Relaxed structures: LiFeP

The amount of Sb in LiFeP was varied, by putting it in place of one P atom in cells of 24 and 12 atoms. In each cell the atoms and the lattice relaxed.

LiFeP (P4/nmm), relaxed in AM05 (SIESTA):
{"group": "P4/nmm", "origin": 2, "cell": {"a": 3.646, "c": 5.873}, "sites": [["Fe", "2a", 0.25, 0.75, 0], ["Li", "2c", 0.25, 0.25, 0.6537], ["P", "2c", 0.25, 0.25, 0.2093]]}

Sb substituting for P in LiFeP (P4/nmm), 12.5% Sb, relaxed in PBEsol (GPAW):
{"group": "I4mm", "cell": {"a": 7.388, "c": 11.923}, "sites": [["Fe", "8d", 0, 0.251, 0.0023], ["Fe", "8d", 0, 0.2557, 0.5042], ["Li", "2a", 0, 0, 0.1538], ["Li", "2a", 0, 0, 0.6714], ["Li", "4b", 0, 0.5, 0.1764], ["Li", "8c", 0.2351, 0.2351, 0.8277], ["P", "2a", 0, 0, 0.9018], ["P", "4b", 0, 0.5, 0.3995], ["P", "8c", 0.2498, 0.2498, 0.6034], ["Sb", "2a", 0, 0, 0.3709]]}

Sb substituting for P in LiFeP (P4/nmm), 12.5% Sb, relaxed in AM05 (SIESTA):
{"group": "I4mm", "cell": {"a": 7.363, "c": 11.935}, "sites": [["Fe", "8d", 0, 0.2511, 0.0025], ["Fe", "8d", 0, 0.2558, 0.5042], ["Li", "2a", 0, 0, 0.152], ["Li", "2a", 0, 0, 0.6711], ["Li", "4b", 0, 0.5, 0.1766], ["Li", "8c", 0.2336, 0.2336, 0.828], ["P", "2a", 0, 0, 0.9019], ["P", "4b", 0, 0.5, 0.3991], ["P", "8c", 0.2496, 0.2496, 0.6042], ["Sb", "2a", 0, 0, 0.368]]}

Sb substituting for P in LiFeP (P4/nmm), 25% Sb, relaxed in PBEsol (GPAW):
12
Lattice="-3.7396 3.7396 0 3.7396 3.7396 0 0 -3.7396 -6.0467" pbc="T T T"
Fe -0.036 0 -5.97
Fe -1.87 1.834 -5.97
Fe 1.87 1.906 -5.97
Fe 0.036 3.74 -5.97
P 0 -1.87 -4.813
P 0 1.87 -4.813
Li -1.87 0 -4.123
Li 1.87 0 -3.935
Li 0 1.87 -2.08
Li 0 5.609 -2.08
Sb 1.87 3.74 -1.493
P -1.87 3.74 -1.157

Sb substituting for P in LiFeP (P4/nmm), 25% Sb, relaxed in r2SCAN (VASP):
12
Lattice="-3.7646 3.7646 0 3.7646 3.7646 0 0 -3.7646 -6.0421" pbc="T T T"
Fe -0.042 0 -5.959
Fe -1.882 1.84 -5.959
Fe 1.882 1.925 -5.959
Fe 0.042 3.765 -5.959
P 0 -1.882 -4.852
P 0 1.882 -4.852
Li -1.882 0 -4.12
Li 1.882 0 -3.937
Li 0 1.882 -2.069
Li 0 5.647 -2.069
Sb 1.882 3.765 -1.474
P -1.882 3.765 -1.128

Sb substituting for P in LiFeP (P4/nmm), 25% Sb, relaxed in AM05 (SIESTA):
12
Lattice="-3.7301 3.7301 0 3.7301 3.7301 0 0 -3.7301 -6.0558" pbc="T T T"
Fe -0.037 0 -5.976
Fe -1.865 1.828 -5.976
Fe 1.865 1.902 -5.976
Fe 0.037 3.73 -5.976
P 0 -1.865 -4.812
P 0 1.865 -4.812
Li -1.865 0 -4.146
Li 1.865 0 -3.937
Li 0 1.865 -2.077
Li 0 5.595 -2.077
Sb 1.865 3.73 -1.524
P -1.865 3.73 -1.158
